Relaxed structures: Si

In pure Si, a fraction x of the Si atoms was replaced by Ge. Every composition used one cell of 8 atoms, and the atoms and the lattice relaxed.

Si7Ge (Cm), relaxed in LDA (CP2K):
{"group": "Cm", "cell": {"a": 14.227, "b": 3.809, "c": 6.596, "beta": 117.62}, "sites": [["Ge", "2a", 0.0318, 0.5, 0.8645], ["Si", "2a", 0.0314, 0, 0.3652], ["Si", "2a", 0.2182, 0, 0.5519], ["Si", "2a", 0.2205, 0.5, 0.0535], ["Si", "2a", 0.2809, 0.5, 0.4477], ["Si", "2a", 0.2821, 0, 0.9487], ["Si", "2a", 0.4669, 0.5, 0.6305], ["Si", "2a", 0.4683, 0, 0.138]]}

SiGe (Cmc21), relaxed in r2SCAN (VASP):
{"group": "Cmc2_1", "cell": {"a": 3.903, "b": 6.76, "c": 6.453}, "sites": [["Ge", "4a", 0, 0.3331, 0.937], ["Si", "4a", 0, 0.3335, 0.563]]}

SiGe7 (Cm), relaxed in LDA (CP2K):
{"group": "Cm", "cell": {"a": 14.613, "b": 3.916, "c": 6.782, "beta": 117.65}, "sites": [["Ge", "2a", 0.0297, 0, 0.3598], ["Ge", "2a", 0.0313, 0.5, 0.868], ["Ge", "2a", 0.2177, 0, 0.5512], ["Ge", "2a", 0.2191, 0.5, 0.0523], ["Ge", "2a", 0.2812, 0.5, 0.4483], ["Ge", "2a", 0.2837, 0, 0.9499], ["Ge", "2a", 0.4684, 0.5, 0.6356], ["Si", "2a", 0.4687, 0, 0.135]]}
